Crystal record: Sb4SSeTe4 (C2/m)

Sb4SSeTe4 was built from Bi4SSeTe4 (C2/m; itself made from Bi2Te2S by substitution) by replacing Bi by Sb.

Method
We optimised the atoms and lattice with plane-wave PBE+D3(BJ) in VASP, keeping the symmetry.

Computing times, on virtual CPUs of a shared server
Method | k-points | One run
PBE+D3(BJ) (VASP) | 8×5×8 | not given
r2SCAN (VASP) | 8×5×8 | not given
HSE06@PBE (GPAW) | 5×3×5 | 21 min on 8 CPUs
One run is the wall time to compute the 10-atom cell from scratch, at fixed geometry with those k-points, plus any analysis of its bands, orbitals and charges, which differs between methods.

The formation energy's elemental references include the S8 molecule.

Properties
Property | PBE+D3(BJ)
Formation energy (eV/atom) | −0.202
Volume per atom (Å³) | 29.15

Structure
{"space_group": "C2/m (No. 12)", "abc_angstrom": [19.572, 4.164, 7.209], "angles": [90, 97.07, 90], "sites": [["S", "2d", 0, 0.5, 0.5], ["Se", "2a", 0, 0, 0], ["Te", "4i", 0.1802, 0, 0.3941], ["Te", "4i", 0.3237, 0, 0.1089], ["Sb", "4i", 0.5889, 0, 0.201], ["Sb", "4i", 0.0865, 0, 0.6903]]}